Relaxed structures: TaNbWMo

In TaNbWMo, every Nb atom was replaced by Ti or Hf. Each began in the structure of TaNbWMo, and the atoms and the lattice relaxed within its symmetry.

TaNbWMo (F-43m), relaxed in AM05 (Quantum ESPRESSO):
{"group": "F-43m", "cell": {"a": 6.394}, "sites": [["Mo", "4d", 0.25, 0.25, 0.75], ["Nb", "4b", 0, 0, 0.5], ["Ta", "4a", 0, 0, 0], ["W", "4c", 0.25, 0.25, 0.25]]}

TaNbWMo (F-43m), relaxed in mBEEF (VASP):
{"group": "F-43m", "cell": {"a": 6.383}, "sites": [["Mo", "4d", 0.25, 0.25, 0.75], ["Nb", "4b", 0, 0, 0.5], ["Ta", "4a", 0, 0, 0], ["W", "4c", 0.25, 0.25, 0.25]]}

TaTiWMo (F-43m), relaxed in AM05 (Quantum ESPRESSO):
{"group": "F-43m", "cell": {"a": 6.335}, "sites": [["Mo", "4d", 0.25, 0.25, 0.75], ["Ta", "4a", 0, 0, 0], ["Ti", "4b", 0, 0, 0.5], ["W", "4c", 0.25, 0.25, 0.25]]}

TaTiWMo (F-43m), relaxed in MS2 (VASP):
{"group": "F-43m", "cell": {"a": 6.353}, "sites": [["Mo", "4d", 0.25, 0.25, 0.75], ["Ta", "4a", 0, 0, 0], ["Ti", "4b", 0, 0, 0.5], ["W", "4c", 0.25, 0.25, 0.25]]}

TaTiWMo (F-43m), relaxed in mBEEF (VASP):
{"group": "F-43m", "cell": {"a": 6.327}, "sites": [["Mo", "4d", 0.25, 0.25, 0.75], ["Ta", "4a", 0, 0, 0], ["Ti", "4b", 0, 0, 0.5], ["W", "4c", 0.25, 0.25, 0.25]]}

TaHfWMo (F-43m), relaxed in AM05 (Quantum ESPRESSO):
{"group": "F-43m", "cell": {"a": 6.476}, "sites": [["Hf", "4b", 0, 0, 0.5], ["Mo", "4d", 0.25, 0.25, 0.75], ["Ta", "4a", 0, 0, 0], ["W", "4c", 0.25, 0.25, 0.25]]}

TaHfWMo (F-43m), relaxed in MS2 (VASP):
{"group": "F-43m", "cell": {"a": 6.479}, "sites": [["Hf", "4b", 0, 0, 0.5], ["Mo", "4d", 0.25, 0.25, 0.75], ["Ta", "4a", 0, 0, 0], ["W", "4c", 0.25, 0.25, 0.25]]}

TaHfWMo (F-43m), relaxed in mBEEF (VASP):
{"group": "F-43m", "cell": {"a": 6.452}, "sites": [["Hf", "4b", 0, 0, 0.5], ["Mo", "4d", 0.25, 0.25, 0.75], ["Ta", "4a", 0, 0, 0], ["W", "4c", 0.25, 0.25, 0.25]]}

TaHfWMo (F-43m), held on the lattice of TaNbWMo, relaxed in AM05 (Quantum ESPRESSO):
{"group": "F-43m", "cell": {"a": 6.394}, "sites": [["Hf", "4b", 0, 0, 0.5], ["Mo", "4d", 0.25, 0.25, 0.75], ["Ta", "4a", 0, 0, 0], ["W", "4c", 0.25, 0.25, 0.25]]}

TaHfWMo (F-43m), held on the lattice of TaNbWMo, relaxed in MS2 (VASP):
{"group": "F-43m", "cell": {"a": 6.42}, "sites": [["Hf", "4b", 0, 0, 0.5], ["Mo", "4d", 0.25, 0.25, 0.75], ["Ta", "4a", 0, 0, 0], ["W", "4c", 0.25, 0.25, 0.25]]}

TaHfWMo (F-43m), held on the lattice of TaNbWMo, relaxed in mBEEF (VASP):
{"group": "F-43m", "cell": {"a": 6.383}, "sites": [["Hf", "4b", 0, 0, 0.5], ["Mo", "4d", 0.25, 0.25, 0.75], ["Ta", "4a", 0, 0, 0], ["W", "4c", 0.25, 0.25, 0.25]]}
